Relaxed structures: MoN

In MoN, one N atom in 16 (site 2 of 2) was replaced by O, P or S. All runs used one cell of 32 atoms, in which the atoms and the lattice relaxed.

O substituting for N (site 2 of 2) in MoN (P63mc), 1 in 16, relaxed in PBEsol (VASP):
{"group": "P3m1", "cell": {"a": 5.68, "c": 11.293}, "sites": [["Mo", "1b", "1/3", "2/3", 0.2419], ["Mo", "1b", "1/3", "2/3", 0.4931], ["Mo", "1b", "1/3", "2/3", 0.7423], ["Mo", "1b", "1/3", "2/3", 0.9918], ["Mo", "3d", 0.3116, 0.1558, 0.7457], ["Mo", "3d", 0.3203, 0.1601, 0.2493], ["Mo", "3d", 0.3524, 0.1762, 0.4971], ["Mo", "3d", 0.3614, 0.1807, 0.994], ["N", "1a", 0, 0, 0.6114], ["N", "1c", "2/3", "1/3", 0.3603], ["N", "1c", "2/3", "1/3", 0.8626], ["N", "3d", 0.0007, 0.5004, 0.6243], ["N", "3d", 0.1667, 0.3335, 0.8739], ["N", "3d", 0.167, 0.334, 0.3749], ["N", "3d", 0.5004, 0.0008, 0.1232], ["O", "1a", 0, 0, 0.1039]]}

P substituting for N (site 2 of 2) in MoN (P63mc), 1 in 16, relaxed in PBEsol (VASP):
{"group": "P3m1", "cell": {"a": 5.74, "c": 11.364}, "sites": [["Mo", "1b", "1/3", "2/3", 0.2443], ["Mo", "1b", "1/3", "2/3", 0.4952], ["Mo", "1b", "1/3", "2/3", 0.743], ["Mo", "1b", "1/3", "2/3", 0.9934], ["Mo", "3d", 0.3104, 0.1552, 0.7444], ["Mo", "3d", 0.3458, 0.1729, 0.4989], ["Mo", "3d", 0.3535, 0.1767, 0.2531], ["Mo", "3d", 0.3662, 0.1831, 0.9897], ["N", "1a", 0, 0, 0.6135], ["N", "1c", "2/3", "1/3", 0.379], ["N", "1c", "2/3", "1/3", 0.8505], ["N", "3d", 0.0006, 0.5003, 0.623], ["N", "3d", 0.1678, 0.3355, 0.3732], ["N", "3d", 0.1681, 0.3362, 0.8702], ["N", "3d", 0.5019, 0.0038, 0.1202], ["P", "1a", 0, 0, 0.1167]]}

S substituting for N (site 2 of 2) in MoN (P63mc), 1 in 16, relaxed in PBEsol (VASP):
{"group": "P3m1", "cell": {"a": 5.729, "c": 11.371}, "sites": [["Mo", "1b", "1/3", "2/3", 0.2448], ["Mo", "1b", "1/3", "2/3", 0.4956], ["Mo", "1b", "1/3", "2/3", 0.7433], ["Mo", "1b", "1/3", "2/3", 0.9935], ["Mo", "3d", 0.3136, 0.1568, 0.7438], ["Mo", "3d", 0.3311, 0.1655, 0.4984], ["Mo", "3d", 0.3609, 0.1804, 0.2533], ["Mo", "3d", 0.3659, 0.1829, 0.9886], ["N", "1a", 0, 0, 0.6172], ["N", "1c", "2/3", "1/3", 0.3816], ["N", "1c", "2/3", "1/3", 0.8545], ["N", "3d", 0.1683, 0.3365, 0.8704], ["N", "3d", 0.1683, 0.3366, 0.3716], ["N", "3d", 0.5, 0, 0.6221], ["N", "3d", 0.5023, 0.0045, 0.1203], ["S", "1a", 0, 0, 0.1186]]}

S substituting for N (site 2 of 2) in MoN (P63mc), 1 in 16, relaxed in r2SCAN (VASP):
{"group": "P3m1", "cell": {"a": 5.793, "c": 11.422}, "sites": [["Mo", "1b", "1/3", "2/3", 0.2442], ["Mo", "1b", "1/3", "2/3", 0.4948], ["Mo", "1b", "1/3", "2/3", 0.7427], ["Mo", "1b", "1/3", "2/3", 0.9921], ["Mo", "3d", 0.3024, 0.1512, 0.7441], ["Mo", "3d", 0.3533, 0.1766, 0.4998], ["Mo", "3d", 0.3604, 0.1802, 0.2535], ["Mo", "3d", 0.372, 0.186, 0.9889], ["N", "1a", 0, 0, 0.6107], ["N", "1c", "2/3", "1/3", 0.3776], ["N", "1c", "2/3", "1/3", 0.8509], ["N", "3d", 0.0027, 0.5013, 0.6244], ["N", "3d", 0.1678, 0.3356, 0.8708], ["N", "3d", 0.1679, 0.3357, 0.3739], ["N", "3d", 0.5025, 0.005, 0.1196], ["S", "1a", 0, 0, 0.116]]}
